Monoclinic Pt5PdSe12 from first principles

The starting structure is a calculated one from the Alexandria database (agm006054449).

How was it computed?
Structure relaxed by r2SCAN+D3(BJ) in the program VASP. Relaxed separately: rev-vdW-DF2 (VASP).

Computing times, on virtual CPUs of a shared Intel Xeon server
Method | k-points | One run
r2SCAN+D3(BJ) (VASP) | 6×6×3 | not given
r2SCAN+D3(BJ) (GPAW) | 6×6×3 | 37 min on 8 CPUs
rev-vdW-DF2 (VASP) | 6×6×3 | not given
r2SCAN-L (VASP) | 6×6×3 | not given
One run is the wall time to compute the 18-atom cell from scratch, at fixed geometry with those k-points, plus any analysis of its bands, orbitals and charges, which differs between methods.

The density of states is a broadened average over interpolated bands, and can be 20% or more from the value at the Fermi level itself.

What does the calculation predict?
Method | Formation energy (eV/atom) | Volume per atom (Å³) | Density of states within 0.4 eV of E_F (states/eV per atom)
r2SCAN+D3(BJ) | −0.419 | 21.70 | 0.20
rev-vdW-DF2 | −0.347 | 21.64 | 0.29

It has no band gap in r2SCAN+D3(BJ), and the states at the Fermi level are mainly Se p, Pt d and Pd d. The tight-binding model GFN1-xTB has no result, as it relaxes the crystal to another structure.

Where are the atoms?
data_Pt5PdSe12
_symmetry_space_group_name_H-M 'C2/m'
_symmetry_Int_Tables_number 12
_cell_length_a 6.418
_cell_length_b 11.118
_cell_length_c 11.152
_cell_angle_alpha 90
_cell_angle_beta 101.04
_cell_angle_gamma 90
loop_
_atom_site_label
_atom_site_fract_x
_atom_site_fract_y
_atom_site_fract_z
Se1 0.1269 0 0.3804
Se2 0.706 0 0.12
Se3 0.1268 0.3334 0.3802
Se4 0.2069 0.1669 0.12
Pd1 0 0 0
Pt1 0 0.5 0.5
Pt2 0 0.3333 0
Pt3 0 0.1667 0.5